Trigonal Cs3LuCl3Br3 from first principles

The starting structure is that of K3LuCl6 (Fm-3m), with K replaced by Cs and half of the Cl replaced by Br in one ordered arrangement.

The geometry is from PBEsol (VASP, 450 eV cutoff) under symmetry constraints. Single-point runs followed with the hybrid PBE0@PBE (GPAW). Values from the machine-learned potential PET-OMAD-S follow a separate relaxation.

Computing times, on virtual CPUs of a shared server
Method | k-points | One run
PBEsol (VASP) | 4×4×4 | not given
PBE0@PBE (GPAW) | 2×2×2 | 74 s on 4 CPUs
PET-OMAD-S | n/a | under 1 s on 1 CPU
One run is the wall time to compute the 10-atom cell from scratch, at fixed geometry with those k-points, plus any analysis of its bands, orbitals and charges, which differs between methods.

A machine-learned potential finds that this structure, once disturbed, distorts and gains at least 25 meV per atom. The formation energy's elemental references include the Br2 molecule.

The crystal is trigonal (R3m). Its primitive cell in JSON:
{"lattice_angstrom": [[4.1311, 2.3851, 7.0292], [-4.1311, 2.3851, 7.0292], [0.0, -4.7702, 7.0292]], "species": ["Cl", "Cl", "Cl", "Br", "Br", "Br", "Cs", "Cs", "Cs", "Lu"], "fractional": [[0.2231, 0.7972, 0.2231], [0.7972, 0.2231, 0.2231], [0.2231, 0.2231, 0.7972], [0.7789, 0.7789, 0.2471], [0.7789, 0.2471, 0.7789], [0.2471, 0.7789, 0.7789], [0.2222, 0.2222, 0.2222], [0.7263, 0.7263, 0.7263], [0.494, 0.494, 0.494], [0.0091, 0.0091, 0.0091]]}

At 0 K, PET-OMAD-S finds it unstable, with imaginary vibration at the zone centre (down to 51i cm⁻¹).

Method | Band gap (eV) | Formation energy (eV/atom) | Volume per atom (Å³) | Harmonic-mean electron mass (m_e)
PBEsol | 4.35 | −2.073 | 41.56 | 0.418
PBE0@PBE | 6.34 | n/a | n/a | n/a
PET-OMAD-S | n/a | −1.923 | 41.74 | n/a

In PBEsol the gap is direct; the valence edge is mainly Br p; the conduction edge is mainly Cs s, Br s and Cl s.